Crystal record: CrMnPBi (P3m1)

CrMnPBi was modelled from CrFePAs (P3m1; itself made from CrAs by substitution) by replacing Fe by Mn, then replacing As by Bi.

How was it computed?
Structure relaxed by PBEsol in the program VASP. Also run on that structure: r2SCAN (VASP). Relaxed separately: the machine-learned potential PET-OMat-S.

Computing times, on virtual CPUs of a shared server
Method | k-points | One run
PBEsol (VASP) | 12×12×7 | 2.3 min on 2 CPUs
r2SCAN (VASP) | 12×12×7 | 5.3 min on 2 CPUs
PET-OMat-S | n/a | under 1 s on 1 CPU
One run is the wall time to compute the 4-atom cell from scratch, at fixed geometry with those k-points, plus any analysis of its bands, orbitals and charges, which differs between methods.

The density of states is a broadened average over interpolated bands, and can be 20% or more from the value at the Fermi level itself. The formation energy's elemental references include antiferromagnetic fcc Mn and orthorhombic P. The Fermi velocity is from interpolated bands, which at times puts it 10 to 20% too low. Bulk CrMnPBi was computed with parallel spins. At its relaxed geometry under PBEsol, the lower of two antiparallel starts ends about 45 meV per magnetic atom higher, and no other order was tried.

What does the calculation predict?
Formation energy (eV/atom): PBEsol gives 0.032, PET-OMat-S gives 0.007
Spin moment per atom (μB): PBEsol gives 1.20, r2SCAN gives 1.42
Volume per atom (Å³): PBEsol gives 16.64, PET-OMat-S gives 17.46
Bulk modulus (GPa): PET-OMat-S gives 63
Density of states at E_F (states/eV per atom): PBEsol gives 0.74, r2SCAN gives 0.66
Mean Fermi velocity (10⁵ m/s): PBEsol gives 2.8, r2SCAN gives 3.5

It has no band gap in PBEsol, and the states at the Fermi level are mainly Cr d and Mn d.

What is known of its stability?
At 0 K, PET-OMat-S finds it unstable, with imaginary vibration in a supercell of 16 atoms (down to 28i cm⁻¹). In PBEsol it is unstable against its elements.

Where are the atoms?
The crystal is trigonal (P3m1). Its primitive cell in extended XYZ format, in Å:
4
Lattice="3.4454 0 0 -1.7227 2.9838 0 0 0 6.4727" pbc="T T T"
P 1.723 0.995 4.881
Cr 0 0 3.596
Mn 0 0 6.129
Bi 0 1.989 1.576